Computed properties of VMoO5 (I4mm)

VMoO5 was built from TiMoO5 (I4mm; itself made from Ta2O5 by substitution) by replacing Ti by V.

How was it computed?
PBE: plane-wave DFT, gave the structure
CHGNet 0.3.0: machine-learned potential, relaxed for itself
r2SCAN: meta-GGA DFT, relaxed for itself

Computing times, on virtual CPUs of a shared Intel Xeon (Granite Rapids) server
Method | k-points | One run
PBE | 10×10×10 | 1.7 min on 1 CPU
r2SCAN | 10×10×10 | 1.8 min on 1 CPU
CHGNet 0.3.0 | n/a | under 1 s on 1 CPU
One run is the wall time to compute the 7-atom cell from scratch, at fixed geometry with those k-points, plus any analysis of its bands, orbitals and charges, which differs between methods.

A machine-learned potential finds that this structure, once disturbed, distorts and gains at least 146 meV per atom. The density of states is a broadened average over interpolated bands, and can be 20% or more from the value at the Fermi level itself.

Where are the atoms?
The crystal is tetragonal (I4mm). Its primitive cell in extended XYZ format, in Å:
7
Lattice="-2.5505 2.5505 4.4771 2.5505 -2.5505 4.4771 2.5505 2.5505 -4.4771" pbc="T T T"
O 0 0 8.934
O 1.262 -1.262 6.721
O -1.262 1.262 6.721
O 1.262 1.262 6.721
O 1.288 1.288 2.244
V 0 0 7.148
Mo 0 0 1.803

What does the calculation predict?
Property | Method and value
Formation energy (eV/atom) | PBE gives −2.017, r2SCAN gives −2.128
Volume per atom (Å³) | PBE gives 16.64, CHGNet 0.3.0 gives 17.31, r2SCAN gives 16.30
Density of states at E_F (states/eV per atom) | PBE gives 0.30, r2SCAN gives 0.29

It has no band gap in PBE, and the states at the Fermi level are mainly V d and Mo d.

What is known of its stability?
At 0 K, CHGNet 0.3.0 finds it unstable, with imaginary vibration at the zone centre (down to 259i cm⁻¹).